Relaxed structures: PtCu3

A uniaxial stress strained PtCu3 along [001]. Positive strain is tensile. The atoms and the rest of the lattice relaxed, so that the only stress is the imposed one.

PtCu3 (Pm-3m), -1.2% uniaxial strain along [001], relaxed in PBEsol (our DFT code):
{"group": "P4/mmm", "cell": {"a": 3.687, "c": 3.624}, "sites": [["Cu", "1c", 0.5, 0.5, 0], ["Cu", "2e", 0, 0.5, 0.5], ["Pt", "1a", 0, 0, 0]]}

PtCu3 (Pm-3m), -1.2% uniaxial strain along [001], relaxed in LDA (Quantum ESPRESSO) (doubtful):
{"group": "P4/mmm", "cell": {"a": 3.646, "c": 3.584}, "sites": [["Cu", "1c", 0.5, 0.5, 0], ["Cu", "2e", 0, 0.5, 0.5], ["Pt", "1a", 0, 0, 0]]}

PtCu3 (Pm-3m), -1.2% uniaxial strain along [001], relaxed in r2SCAN (our DFT code):
{"group": "P4/mmm", "cell": {"a": 3.705, "c": 3.641}, "sites": [["Cu", "1c", 0.5, 0.5, 0], ["Cu", "2e", 0, 0.5, 0.5], ["Pt", "1a", 0, 0, 0]]}

PtCu3 (Pm-3m), -1.2% uniaxial strain along [001], relaxed in RPBE (SIESTA):
{"group": "P4/mmm", "cell": {"a": 3.791, "c": 3.727}, "sites": [["Cu", "1c", 0.5, 0.5, 0], ["Cu", "2e", 0, 0.5, 0.5], ["Pt", "1a", 0, 0, 0]]}

PtCu3 (Pm-3m), +1.2% uniaxial strain along [001], relaxed in PBEsol (our DFT code):
{"group": "P4/mmm", "cell": {"a": 3.65, "c": 3.712}, "sites": [["Cu", "1c", 0.5, 0.5, 0], ["Cu", "2e", 0, 0.5, 0.5], ["Pt", "1a", 0, 0, 0]]}

PtCu3 (Pm-3m), +1.2% uniaxial strain along [001], relaxed in LDA (Quantum ESPRESSO) (doubtful):
{"group": "P4/mmm", "cell": {"a": 3.606, "c": 3.671}, "sites": [["Cu", "1c", 0.5, 0.5, 0], ["Cu", "2e", 0, 0.5, 0.5], ["Pt", "1a", 0, 0, 0]]}

PtCu3 (Pm-3m), +1.2% uniaxial strain along [001], relaxed in r2SCAN (our DFT code):
{"group": "P4/mmm", "cell": {"a": 3.668, "c": 3.73}, "sites": [["Cu", "1c", 0.5, 0.5, 0], ["Cu", "2e", 0, 0.5, 0.5], ["Pt", "1a", 0, 0, 0]]}

PtCu3 (Pm-3m), +1.2% uniaxial strain along [001], relaxed in RPBE (SIESTA):
{"group": "P4/mmm", "cell": {"a": 3.75, "c": 3.817}, "sites": [["Cu", "1c", 0.5, 0.5, 0], ["Cu", "2e", 0, 0.5, 0.5], ["Pt", "1a", 0, 0, 0]]}

PtCu3 (Pm-3m), +2.4% uniaxial strain along [001], relaxed in PBEsol (our DFT code):
{"group": "P4/mmm", "cell": {"a": 3.633, "c": 3.756}, "sites": [["Cu", "1c", 0.5, 0.5, 0], ["Cu", "2e", 0, 0.5, 0.5], ["Pt", "1a", 0, 0, 0]]}

PtCu3 (Pm-3m), +2.4% uniaxial strain along [001], relaxed in LDA (Quantum ESPRESSO) (doubtful):
{"group": "P4/mmm", "cell": {"a": 3.592, "c": 3.714}, "sites": [["Cu", "1c", 0.5, 0.5, 0], ["Cu", "2e", 0, 0.5, 0.5], ["Pt", "1a", 0, 0, 0]]}

PtCu3 (Pm-3m), +2.4% uniaxial strain along [001], relaxed in r2SCAN (our DFT code):
{"group": "P4/mmm", "cell": {"a": 3.651, "c": 3.774}, "sites": [["Cu", "1c", 0.5, 0.5, 0], ["Cu", "2e", 0, 0.5, 0.5], ["Pt", "1a", 0, 0, 0]]}

PtCu3 (Pm-3m), +2.4% uniaxial strain along [001], relaxed in RPBE (SIESTA):
{"group": "P4/mmm", "cell": {"a": 3.732, "c": 3.863}, "sites": [["Cu", "1c", 0.5, 0.5, 0], ["Cu", "2e", 0, 0.5, 0.5], ["Pt", "1a", 0, 0, 0]]}

PtCu3 (Pm-3m), +2.4% uniaxial strain along [001], other dimensions held, relaxed in PBEsol (our DFT code):
{"group": "P4/mmm", "cell": {"a": 3.668, "c": 3.756}, "sites": [["Cu", "1c", 0.5, 0.5, 0], ["Cu", "2e", 0, 0.5, 0.5], ["Pt", "1a", 0, 0, 0]]}

PtCu3 (Pm-3m), +2.4% uniaxial strain along [001], other dimensions held, relaxed in LDA (Quantum ESPRESSO) (doubtful):
{"group": "P4/mmm", "cell": {"a": 3.627, "c": 3.714}, "sites": [["Cu", "1c", 0.5, 0.5, 0], ["Cu", "2e", 0, 0.5, 0.5], ["Pt", "1a", 0, 0, 0]]}

PtCu3 (Pm-3m), +2.4% uniaxial strain along [001], other dimensions held, relaxed in r2SCAN (our DFT code):
{"group": "P4/mmm", "cell": {"a": 3.686, "c": 3.774}, "sites": [["Cu", "1c", 0.5, 0.5, 0], ["Cu", "2e", 0, 0.5, 0.5], ["Pt", "1a", 0, 0, 0]]}

PtCu3 (Pm-3m), +2.4% uniaxial strain along [001], other dimensions held, relaxed in RPBE (SIESTA):
{"group": "P4/mmm", "cell": {"a": 3.772, "c": 3.863}, "sites": [["Cu", "1c", 0.5, 0.5, 0], ["Cu", "2e", 0, 0.5, 0.5], ["Pt", "1a", 0, 0, 0]]}
